Sc4InGaN6 (Cm)

This crystal was built from Sc4InAlN6 (Cm; itself made from ScN by substitution) by replacing Al by Ga.

Method
The geometry is from PBEsol (VASP, 520 eV cutoff) under symmetry constraints. Single-point runs followed with TPSS (VASP). Values from the machine-learned potential PET-OMAD-S follow a separate relaxation.

Computing times, on virtual CPUs of a shared server
Method | k-points | One run
PBEsol (VASP) | 8×8×3 | 2.8 min on 4 CPUs
TPSS (VASP) | 8×8×3 | 5.3 min on 6 CPUs
PET-OMAD-S | n/a | under 1 s on 1 CPU
One run is the wall time to compute the 12-atom cell from scratch, at fixed geometry with those k-points, plus any analysis of its bands, orbitals and charges, which differs between methods.

Properties
Property | Method and value
Band gap (eV) | PBEsol gives 0.92, TPSS gives 1.03
Formation energy (eV/atom) | PBEsol gives −1.352, PET-OMAD-S gives −1.361
Volume per atom (Å³) | PBEsol gives 11.16, PET-OMAD-S gives 11.11
Bulk modulus (GPa) | PET-OMAD-S gives 197
Harmonic-mean electron mass (m_e) | PBEsol gives 0.416

In PBEsol the gap is indirect; the valence edge is mainly N p; the conduction edge is mainly Sc d.

Stability
At 0 K, PET-OMAD-S finds no imaginary vibration in a supercell of 48 atoms.

Structure
The crystal is monoclinic (Cm). Its primitive cell in POSCAR format:
Sc4InGaN6
1.0
-5.1956 -1.5863 0.0075
-5.1956 1.5863 0.0075
3.7905 0 -8.1325
N Ga Sc In
6 1 4 1
Direct
0.0029 0.0029 0.7595
0.6759 0.6759 0.5873
0.325 0.325 0.409
0.9914 0.9914 0.2413
0.6702 0.6702 0.0855
0.3341 0.3341 0.9172
0.3303 0.3303 0.1608
0.0009 0.0009 0.0025
0.6693 0.6693 0.8382
0.3344 0.3344 0.6688
0.6663 0.6663 0.3312
0.9994 0.9994 0.4986

Sc has 6 N at 2.18 to 2.29 Å; In has 6 N at 2.27 to 2.33 Å; Ga has 6 N at 2.19 to 2.25 Å.